Relaxed structures from a DFT study of 3C-SiC (F-43m) with Ga on 3.12% of the Si sites (1.5×10²¹ cm⁻³); periodic array of neutral dopants, at the undoped r2SCAN lattice

They can include metastable forms, forms that only their symmetry keeps from distorting, and reference structures, such as a clean host or a free molecule. Many lattices were held, and may come from another functional.

A doped cell (32 C, 1 Ga and 31 Si atoms), relaxed in r2SCAN on the undoped crystal's lattice:
64
Lattice="8.7134 0 0 0 8.7134 0 0 0 8.7134" pbc="T T T"
Ga 0 0 0
Si 4.357 0 0
Si 2.182 2.182 0.009
Si 0 4.357 0
Si 4.357 4.357 0
Si 6.531 6.531 0.009
C 5.446 1.089 1.089
C 3.277 3.277 1.091
C 7.624 3.267 1.089
C 1.089 5.446 1.089
C 5.437 5.437 1.091
C 3.267 7.624 1.089
C 1.153 1.153 1.153
C 7.561 7.561 1.153
Si 2.182 0.009 2.182
Si 0.009 2.182 2.182
Si 4.358 2.178 2.178
Si 2.178 4.358 2.178
Si 6.536 4.356 2.178
Si 4.356 6.536 2.178
Si 8.704 6.531 2.182
Si 6.531 8.704 2.182
C 3.277 1.091 3.277
C 7.624 1.089 3.267
C 1.091 3.277 3.277
C 5.445 3.268 3.268
C 3.268 5.445 3.268
C 7.623 5.437 3.277
C 1.089 7.624 3.267
C 5.437 7.623 3.277
Si 0 0 4.357
Si 4.357 0 4.357
Si 2.178 2.178 4.358
Si 6.536 2.178 4.356
Si 0 4.357 4.357
Si 4.357 4.357 4.357
Si 2.178 6.536 4.356
Si 6.536 6.536 4.358
C 1.089 1.089 5.446
C 5.437 1.091 5.437
C 3.268 3.268 5.445
C 7.623 3.277 5.437
C 1.091 5.437 5.437
C 5.445 5.445 5.445
C 3.277 7.623 5.437
C 7.624 7.624 5.446
Si 6.531 0.009 6.531
Si 4.356 2.178 6.536
Si 8.704 2.182 6.531
Si 2.178 4.356 6.536
Si 6.536 4.358 6.536
Si 0.009 6.531 6.531
Si 4.358 6.536 6.536
Si 2.182 8.704 6.531
C 3.267 1.089 7.624
C 7.561 1.153 7.561
C 1.089 3.267 7.624
C 5.437 3.277 7.623
C 3.277 5.437 7.623
C 7.624 5.446 7.624
C 1.153 7.561 7.561
C 5.446 7.624 7.624
Si 6.531 2.182 8.704
Si 2.182 6.531 8.704
